Relaxed structures: Pb3Ge5

Biaxial strain was applied to Pb3Ge5 in the (010) plane. Positive strain is tensile. Indices refer to the conventional cell of the ordered crystal (Amm2). The atoms and the rest of the lattice relaxed, so that the only stress is the imposed one.

Pb3Ge5 (Amm2), relaxed in HSEsol+SOC (our DFT code):
{"group": "Amm2", "cell": {"a": 4.317, "b": 8.52, "c": 12.352}, "sites": [["Ge", "2a", 0, 0, 0.0122], ["Ge", "2b", 0.5, 0, 0.1231], ["Ge", "2b", 0.5, 0, 0.6373], ["Ge", "4e", 0.5, 0.2486, 0.2392], ["Pb", "2a", 0, 0, 0.5119], ["Pb", "4d", 0, 0.2383, 0.8686]]}

Pb3Ge5 (Amm2), relaxed in LDA (CP2K):
{"group": "Amm2", "cell": {"a": 4.259, "b": 8.444, "c": 12.157}, "sites": [["Ge", "2a", 0, 0, 0.0113], ["Ge", "2b", 0.5, 0, 0.1238], ["Ge", "2b", 0.5, 0, 0.6356], ["Ge", "4e", 0.5, 0.2498, 0.2399], ["Pb", "2a", 0, 0, 0.5103], ["Pb", "4d", 0, 0.2397, 0.8696]]}

Pb3Ge5 (Amm2), +0.75% biaxial strain in the (010) plane, relaxed in r2SCAN (our DFT code):
{"group": "Amm2", "cell": {"a": 4.392, "b": 8.552, "c": 12.684}, "sites": [["Ge", "2a", 0, 0, 0.0132], ["Ge", "2b", 0.5, 0, 0.1231], ["Ge", "2b", 0.5, 0, 0.6371], ["Ge", "4e", 0.5, 0.2495, 0.2389], ["Pb", "2a", 0, 0, 0.5136], ["Pb", "4d", 0, 0.2387, 0.8676]]}

Pb3Ge5 (Amm2), +0.75% biaxial strain in the (010) plane, relaxed in PBEsol (our DFT code):
{"group": "Amm2", "cell": {"a": 4.383, "b": 8.489, "c": 12.666}, "sites": [["Ge", "2a", 0, 0, 0.0149], ["Ge", "2b", 0.5, 0, 0.1233], ["Ge", "2b", 0.5, 0, 0.6367], ["Ge", "4e", 0.5, 0.2492, 0.2389], ["Pb", "2a", 0, 0, 0.5134], ["Pb", "4d", 0, 0.237, 0.8669]]}

Pb3Ge5 (Amm2), +0.75% biaxial strain in the (010) plane, relaxed in HSE06 (our DFT code):
{"group": "Amm2", "cell": {"a": 4.396, "b": 8.546, "c": 12.637}, "sites": [["Ge", "2a", 0, 0, 0.0129], ["Ge", "2b", 0.5, 0, 0.1229], ["Ge", "2b", 0.5, 0, 0.6364], ["Ge", "4e", 0.5, 0.2492, 0.2396], ["Pb", "2a", 0, 0, 0.5135], ["Pb", "4d", 0, 0.2389, 0.8675]]}

Pb3Ge5 (Amm2), +0.75% biaxial strain in the (010) plane, relaxed in HSEsol+SOC (our DFT code):
{"group": "Amm2", "cell": {"a": 4.351, "b": 8.477, "c": 12.439}, "sites": [["Ge", "2a", 0, 0, 0.0121], ["Ge", "2b", 0.5, 0, 0.1226], ["Ge", "2b", 0.5, 0, 0.6371], ["Ge", "4e", 0.5, 0.2484, 0.2396], ["Pb", "2a", 0, 0, 0.513], ["Pb", "4d", 0, 0.239, 0.868]]}

Pb3Ge5 (Amm2), +1.5% biaxial strain in the (010) plane, relaxed in r2SCAN (our DFT code):
{"group": "Amm2", "cell": {"a": 4.425, "b": 8.49, "c": 12.779}, "sites": [["Ge", "2a", 0, 0, 0.014], ["Ge", "2b", 0.5, 0, 0.1229], ["Ge", "2b", 0.5, 0, 0.6366], ["Ge", "4e", 0.5, 0.2493, 0.2393], ["Pb", "2a", 0, 0, 0.5146], ["Pb", "4d", 0, 0.2385, 0.8667]]}

Pb3Ge5 (Amm2), +1.5% biaxial strain in the (010) plane, relaxed in PBEsol (our DFT code):
{"group": "Amm2", "cell": {"a": 4.416, "b": 8.399, "c": 12.761}, "sites": [["Ge", "2a", 0, 0, 0.0164], ["Ge", "2b", 0.5, 0, 0.1231], ["Ge", "2b", 0.5, 0, 0.636], ["Ge", "4e", 0.5, 0.249, 0.2393], ["Pb", "2a", 0, 0, 0.5144], ["Pb", "4d", 0, 0.2361, 0.8657]]}

Pb3Ge5 (Amm2), +1.5% biaxial strain in the (010) plane, relaxed in HSE06 (our DFT code):
{"group": "Amm2", "cell": {"a": 4.429, "b": 8.499, "c": 12.731}, "sites": [["Ge", "2a", 0, 0, 0.0131], ["Ge", "2b", 0.5, 0, 0.1227], ["Ge", "2b", 0.5, 0, 0.636], ["Ge", "4e", 0.5, 0.2491, 0.24], ["Pb", "2a", 0, 0, 0.5146], ["Pb", "4d", 0, 0.2393, 0.8668]]}

Pb3Ge5 (Amm2), +1.5% biaxial strain in the (010) plane, relaxed in HSEsol+SOC (our DFT code):
{"group": "Amm2", "cell": {"a": 4.383, "b": 8.437, "c": 12.532}, "sites": [["Ge", "2a", 0, 0, 0.0121], ["Ge", "2b", 0.5, 0, 0.1222], ["Ge", "2b", 0.5, 0, 0.6369], ["Ge", "4e", 0.5, 0.2481, 0.2399], ["Pb", "2a", 0, 0, 0.5141], ["Pb", "4d", 0, 0.2396, 0.8674]]}

Pb3Ge5 (Amm2), +2.25% biaxial strain in the (010) plane, relaxed in r2SCAN (our DFT code):
{"group": "Amm2", "cell": {"a": 4.458, "b": 8.411, "c": 12.873}, "sites": [["Ge", "2a", 0, 0, 0.0152], ["Ge", "2b", 0.5, 0, 0.1227], ["Ge", "2b", 0.5, 0, 0.6362], ["Ge", "4e", 0.5, 0.249, 0.2396], ["Pb", "2a", 0, 0, 0.5156], ["Pb", "4d", 0, 0.238, 0.8656]]}

Pb3Ge5 (Amm2), +2.25% biaxial strain in the (010) plane, relaxed in PBEsol (our DFT code):
{"group": "Amm2", "cell": {"a": 4.449, "b": 8.318, "c": 12.855}, "sites": [["Ge", "2a", 0, 0, 0.0176], ["Ge", "2b", 0.5, 0, 0.1228], ["Ge", "2b", 0.5, 0, 0.6355], ["Ge", "4e", 0.5, 0.2487, 0.2397], ["Pb", "2a", 0, 0, 0.5154], ["Pb", "4d", 0, 0.2355, 0.8647]]}

Pb3Ge5 (Amm2), +2.25% biaxial strain in the (010) plane, relaxed in HSE06 (our DFT code):
{"group": "Amm2", "cell": {"a": 4.462, "b": 8.457, "c": 12.825}, "sites": [["Ge", "2a", 0, 0, 0.0134], ["Ge", "2b", 0.5, 0, 0.1224], ["Ge", "2b", 0.5, 0, 0.6359], ["Ge", "4e", 0.5, 0.2488, 0.2403], ["Pb", "2a", 0, 0, 0.5155], ["Pb", "4d", 0, 0.2397, 0.8661]]}

Pb3Ge5 (Amm2), +2.25% biaxial strain in the (010) plane, relaxed in HSEsol+SOC (our DFT code):
{"group": "Amm2", "cell": {"a": 4.416, "b": 8.398, "c": 12.624}, "sites": [["Ge", "2a", 0, 0, 0.0122], ["Ge", "2b", 0.5, 0, 0.1219], ["Ge", "2b", 0.5, 0, 0.6368], ["Ge", "4e", 0.5, 0.2479, 0.2402], ["Pb", "2a", 0, 0, 0.515], ["Pb", "4d", 0, 0.24, 0.8669]]}

Pb3Ge5 (Amm2), +2.25% biaxial strain in the (010) plane, relaxed in LDA (CP2K):
{"group": "Amm2", "cell": {"a": 4.355, "b": 8.311, "c": 12.429}, "sites": [["Ge", "2a", 0, 0, 0.0122], ["Ge", "2b", 0.5, 0, 0.1227], ["Ge", "2b", 0.5, 0, 0.6348], ["Ge", "4e", 0.5, 0.2493, 0.241], ["Pb", "2a", 0, 0, 0.5131], ["Pb", "4d", 0, 0.2404, 0.8676]]}

Pb3Ge5 (Amm2), +2.25% biaxial strain in the (010) plane, other dimensions held, relaxed in r2SCAN (our DFT code):
{"group": "Amm2", "cell": {"a": 4.458, "b": 8.601, "c": 12.873}, "sites": [["Ge", "2a", 0, 0, 0.0136], ["Ge", "2b", 0.5, 0, 0.1232], ["Ge", "2b", 0.5, 0, 0.6367], ["Ge", "4e", 0.5, 0.25, 0.7392], ["Pb", "2a", 0, 0, 0.5142], ["Pb", "4d", 0, 0.2385, 0.867]]}

Pb3Ge5 (Amm2), +2.25% biaxial strain in the (010) plane, other dimensions held, relaxed in PBEsol (our DFT code):
{"group": "Amm2", "cell": {"a": 4.449, "b": 8.562, "c": 12.855}, "sites": [["Ge", "2a", 0, 0, 0.0154], ["Ge", "2b", 0.5, 0, 0.1236], ["Ge", "2b", 0.5, 0, 0.6362], ["Ge", "4e", 0.5, 0.2499, 0.2391], ["Pb", "2a", 0, 0, 0.5137], ["Pb", "4d", 0, 0.2365, 0.8664]]}

Pb3Ge5 (Amm2), +2.25% biaxial strain in the (010) plane, other dimensions held, relaxed in HSE06 (our DFT code):
{"group": "Amm2", "cell": {"a": 4.462, "b": 8.608, "c": 12.825}, "sites": [["Ge", "2a", 0, 0, 0.0129], ["Ge", "2b", 0.5, 0, 0.123], ["Ge", "2b", 0.5, 0, 0.636], ["Ge", "4e", 0.5, 0.2498, 0.2399], ["Pb", "2a", 0, 0, 0.5142], ["Pb", "4d", 0, 0.2393, 0.8671]]}

Pb3Ge5 (Amm2), +2.25% biaxial strain in the (010) plane, other dimensions held, relaxed in HSEsol+SOC (our DFT code):
{"group": "Amm2", "cell": {"a": 4.416, "b": 8.521, "c": 12.624}, "sites": [["Ge", "2a", 0, 0, 0.0121], ["Ge", "2b", 0.5, 0, 0.1225], ["Ge", "2b", 0.5, 0, 0.6368], ["Ge", "4e", 0.5, 0.2487, 0.2398], ["Pb", "2a", 0, 0, 0.5137], ["Pb", "4d", 0, 0.2394, 0.8676]]}
